Relaxed structures: BaIrGa2

One point defect at a time was put into BaIrGa2: Ba vacancy; Ir interstitial; H interstitial. The perfect cell has 32 atoms. Its lattice was held, and the atoms relaxed.

BaIrGa2 (P63/mmc), relaxed in PBEsol:
{"group": "P6_3/mmc", "cell": {"a": 4.273, "c": 11.634}, "sites": [["Ba", "2d", "1/3", "2/3", 0.75], ["Ga", "4f", "1/3", "2/3", 0.0519], ["Ir", "2a", 0, 0, 0]]}

BaIrGa2 (P63/mmc), relaxed in r2SCAN+SOC:
{"group": "P6_3/mmc", "cell": {"a": 4.299, "c": 11.837}, "sites": [["Ba", "2c", "1/3", "2/3", 0.25], ["Ga", "4f", "1/3", "2/3", 0.5484], ["Ir", "2a", 0, 0, 0]]}

A neutral Ba vacancy in BaIrGa2 (P63/mmc), 32-atom cell, relaxed in r2SCAN:
{"group": "P-6m2", "cell": {"a": 8.594, "c": 11.848}, "sites": [["Ba", "1f", "2/3", "1/3", 0.5], ["Ba", "3j", 0.5002, 0.0004, 0], ["Ba", "3k", 0.1626, 0.3251, 0.5], ["Ga", "2g", 0, 0, 0.2854], ["Ga", "2i", "2/3", "1/3", 0.2044], ["Ga", "6n", 0.0042, 0.5021, 0.2996], ["Ga", "6n", 0.1642, 0.3284, 0.2023], ["Ir", "2h", "1/3", "2/3", 0.2405], ["Ir", "6n", 0.3345, 0.1673, 0.2591]]}

A neutral Ba vacancy in BaIrGa2 (P63/mmc), 32-atom cell, relaxed in PBEsol:
{"group": "P-6m2", "cell": {"a": 8.545, "c": 11.634}, "sites": [["Ba", "1d", "1/3", "2/3", 0.5], ["Ba", "3j", 0.1671, 0.3341, 0], ["Ba", "3k", 0.3428, 0.1714, 0.5], ["Ga", "2h", "1/3", "2/3", 0.2014], ["Ga", "2i", "2/3", "1/3", 0.2883], ["Ga", "6n", 0.1639, 0.3279, 0.3027], ["Ga", "6n", 0.3392, 0.1696, 0.1988], ["Ir", "2g", 0, 0, 0.2374], ["Ir", "6n", 0.0013, 0.5006, 0.2587]]}

A neutral Ir interstitial in BaIrGa2 (P63/mmc), 32-atom cell, relaxed in r2SCAN:
{"group": "P3m1", "cell": {"a": 8.594, "c": 11.848}, "sites": [["Ba", "1b", "1/3", "2/3", 0.7482], ["Ba", "1c", "2/3", "1/3", 0.2501], ["Ba", "3d", 0.1817, 0.3635, 0.2577], ["Ba", "3d", 0.3382, 0.1691, 0.7562], ["Ga", "1b", "1/3", "2/3", 0.0455], ["Ga", "1b", "1/3", "2/3", 0.4699], ["Ga", "1c", "2/3", "1/3", 0.5524], ["Ga", "1c", "2/3", "1/3", 0.9646], ["Ga", "3d", 0.1617, 0.3234, 0.5461], ["Ga", "3d", 0.1696, 0.3392, 0.9499], ["Ga", "3d", 0.3149, 0.1575, 0.0548], ["Ga", "3d", 0.3365, 0.1683, 0.4533], ["Ir", "1a", 0, 0, 0.1786], ["Ir", "1a", 0, 0, 0.4509], ["Ir", "1a", 0, 0, 0.9475], ["Ir", "3d", 0.5007, 0.0014, 0.0118], ["Ir", "3d", 0.5007, 0.0015, 0.506]]}

A neutral Ir interstitial in BaIrGa2 (P63/mmc), 32-atom cell, relaxed in PBEsol:
{"group": "P3m1", "cell": {"a": 8.545, "c": 11.634}, "sites": [["Ba", "1a", 0, 0, 0.2486], ["Ba", "1c", "2/3", "1/3", 0.7469], ["Ba", "3d", 0.1642, 0.3284, 0.7566], ["Ba", "3d", 0.5181, 0.0362, 0.2573], ["Ga", "1a", 0, 0, 0.556], ["Ga", "1a", 0, 0, 0.9606], ["Ga", "1c", "2/3", "1/3", 0.046], ["Ga", "1c", "2/3", "1/3", 0.4687], ["Ga", "3d", 0.0128, 0.5064, 0.5485], ["Ga", "3d", 0.1647, 0.3293, 0.4496], ["Ga", "3d", 0.1777, 0.3554, 0.0592], ["Ga", "3d", 0.5033, 0.0066, 0.9487], ["Ir", "1b", "1/3", "2/3", 0.1875], ["Ir", "1b", "1/3", "2/3", 0.4381], ["Ir", "1b", "1/3", "2/3", 0.9465], ["Ir", "3d", 0.3312, 0.1656, 0.014], ["Ir", "3d", 0.3317, 0.1658, 0.5049]]}

A neutral H interstitial in BaIrGa2 (P63/mmc), 32-atom cell, relaxed in r2SCAN:
{"group": "P3m1", "cell": {"a": 8.594, "c": 11.848}, "sites": [["Ba", "1b", "1/3", "2/3", 0.7522], ["Ba", "1c", "2/3", "1/3", 0.2537], ["Ba", "3d", 0.1676, 0.3352, 0.2514], ["Ba", "3d", 0.3325, 0.1663, 0.7506], ["Ga", "1b", "1/3", "2/3", 0.0471], ["Ga", "1b", "1/3", "2/3", 0.4537], ["Ga", "1c", "2/3", "1/3", 0.5506], ["Ga", "1c", "2/3", "1/3", 0.9479], ["Ga", "3d", 0.1651, 0.3302, 0.9537], ["Ga", "3d", 0.1668, 0.3336, 0.5501], ["Ga", "3d", 0.333, 0.1665, 0.453], ["Ga", "3d", 0.3414, 0.1707, 0.0478], ["H", "1a", 0, 0, 0.1638], ["Ir", "1a", 0, 0, 0.0254], ["Ir", "1a", 0, 0, 0.5007], ["Ir", "3d", 0.5001, 0.0003, 0.9992], ["Ir", "3d", 0.5002, 0.0003, 0.5007]]}

A neutral H interstitial in BaIrGa2 (P63/mmc), 32-atom cell, relaxed in PBEsol:
{"group": "P3m1", "cell": {"a": 8.545, "c": 11.634}, "sites": [["Ba", "1b", "1/3", "2/3", 0.7524], ["Ba", "1c", "2/3", "1/3", 0.2542], ["Ba", "3d", 0.1678, 0.3356, 0.2513], ["Ba", "3d", 0.3325, 0.1663, 0.751], ["Ga", "1b", "1/3", "2/3", 0.0501], ["Ga", "1b", "1/3", "2/3", 0.4513], ["Ga", "1c", "2/3", "1/3", 0.5542], ["Ga", "1c", "2/3", "1/3", 0.9454], ["Ga", "3d", 0.1649, 0.3298, 0.9497], ["Ga", "3d", 0.1665, 0.3331, 0.5536], ["Ga", "3d", 0.333, 0.1665, 0.4494], ["Ga", "3d", 0.3416, 0.1708, 0.0522], ["H", "1a", 0, 0, 0.1631], ["Ir", "1a", 0, 0, 0.0214], ["Ir", "1a", 0, 0, 0.4993], ["Ir", "3d", 0.0002, 0.5001, 0.9993], ["Ir", "3d", 0.5002, 0.0004, 0.5014]]}

A neutral H interstitial in BaIrGa2 (P63/mmc), 32-atom cell, relaxed in r2SCAN+SOC:
{"group": "P3m1", "cell": {"a": 8.597, "c": 11.837}, "sites": [["Ba", "1b", "1/3", "2/3", 0.7522], ["Ba", "1c", "2/3", "1/3", 0.254], ["Ba", "3d", 0.1676, 0.3353, 0.2515], ["Ba", "3d", 0.3328, 0.1664, 0.7503], ["Ga", "1b", "1/3", "2/3", 0.0477], ["Ga", "1b", "1/3", "2/3", 0.4536], ["Ga", "1c", "2/3", "1/3", 0.5505], ["Ga", "1c", "2/3", "1/3", 0.948], ["Ga", "3d", 0.1652, 0.3303, 0.9536], ["Ga", "3d", 0.1668, 0.3337, 0.55], ["Ga", "3d", 0.3329, 0.1664, 0.4531], ["Ga", "3d", 0.3414, 0.1707, 0.0479], ["H", "1a", 0, 0, 0.1633], ["Ir", "1a", 0, 0, 0.0247], ["Ir", "1a", 0, 0, 0.501], ["Ir", "3d", 0.5001, 0.0002, 0.9996], ["Ir", "3d", 0.5002, 0.0003, 0.5008]]}
